Trigonal Pb3HgSe2Te2 from first principles

Pb3HgSe2Te2 was modelled from Cd3HgSe2Te2 (P3m1; itself made from CdTe by substitution) by replacing Cd by Pb.

Structure relaxed by r2SCAN in our DFT code. Also run on that structure: PBEsol+SOC (VASP). Relaxed separately: the hybrid HSE06 (VASP) and PBEsol (our DFT code).

Computing times, on virtual CPUs of a shared AMD EPYC server
Method | k-points | One run
r2SCAN (our DFT code) | 7×7×2 | 85 s on 1 CPU
PBEsol (our DFT code) | 7×7×2 | 61 s on 1 CPU
PBEsol+SOC (VASP) | 7×7×2 | not given
MS2 (VASP) | 7×7×2 | not given
HSE12 (our DFT code) | 4×4×1 | 1.7 min on 1 CPU
HSE06 (VASP) | 4×4×1 | not given
One run is the wall time to compute the 8-atom cell from scratch, at fixed geometry with those k-points, plus any analysis of its bands, orbitals and charges, which differs between methods. Semilocal runs correct the energies, forces and stresses of HSE12 (our DFT code) and HSE06 (VASP) for a coarse k-mesh, and a single run's time leaves them out.

A machine-learned potential finds that this structure, once disturbed, distorts and gains at least 74 meV per atom. The HSE06 k-mesh is coarse, which can put its gap about 0.05 eV off.

Property | r2SCAN | HSE06 | PBEsol | PBEsol+SOC
Band gap (eV) | 0.84 | 1.16 | 0.50 | 0.24
Formation energy (eV/atom) | −0.345 | −0.338 | −0.208 | n/a
Volume per atom (Å³) | 40.09 | 40.24 | 38.85 | n/a
Harmonic-mean electron mass (m_e) | 0.128 | 0.145 | n/a | n/a
Harmonic-mean hole mass (m_e) | n/a | 0.51 | n/a | n/a
Highest TO phonon at Γ (cm⁻¹) | 157 | n/a | 159 | n/a

At 0 K, r2SCAN finds a vibration that is very soft or unstable.

Trigonal, P3m1 (No. 156), with a = 4.578 Å, c = 17.668 Å
Se 1b (1/3, 2/3, 0.4415), 1b (1/3, 2/3, 0.9153)
Pb 1a (0, 0, 0.9830), 1b (1/3, 2/3, 0.2612), 1a (0, 0, 0.5127)
Te 1a (0, 0, 0.1722), 1a (0, 0, 0.7055)
Hg 1b (1/3, 2/3, 0.7585)

Hg has 1 Se at 2.77 and 3 Te at 2.80 Å.